Computed properties of CuZnCl4 (P-4m2)

The starting structure is that of ZnCl2 (P4_2/nmc), with half of the Zn replaced by Cu in one ordered arrangement.

PBE+D3(BJ): plane-wave DFT (VASP), gave the structure

Computing times, on virtual CPUs of a shared server
Method | k-points | One run
PBE+D3(BJ) (VASP) | 11×11×4 | 3.9 min on 2 CPUs
One run is the wall time to compute the 6-atom cell from scratch, at fixed geometry with those k-points, plus any analysis of its bands, orbitals and charges, which differs between methods.

The density of states is a broadened average over interpolated bands, and can be 20% or more from the value at the Fermi level itself. PBE+D3(BJ) often misses the gap of magnetic compounds like this one. Bulk CuZnCl4 was computed with parallel spins. At its relaxed geometry under PBE+D3(BJ), one antiparallel start ends about 25 meV per magnetic atom higher, and no other order was tried. The k-mesh alone can make changes of about 3% in the density of states, so its trend here is hardly resolved.

Property | PBE+D3(BJ)
Formation energy (eV/atom) | −0.837
Spin moment per atom (μB) | 0.15
Volume per atom (Å³) | 23.36
Density of states at E_F (states/eV per atom) | 0.60

It has no band gap in PBE+D3(BJ), and the states at the Fermi level are mainly Cu d and Cl p.

The crystal is tetragonal (P-4m2). Its primitive cell in fractional coordinates:
a, b, c = 3.64, 3.64, 10.578 Å; α, β, γ = 90°, 90°, 90°
Cl 0.5 0 0.1241
Cl 0 0.5 0.3694
Cl 0 0.5 0.8759
Cl 0.5 0 0.6306
Cu 0 0 0
Zn 0.5 0.5 0.5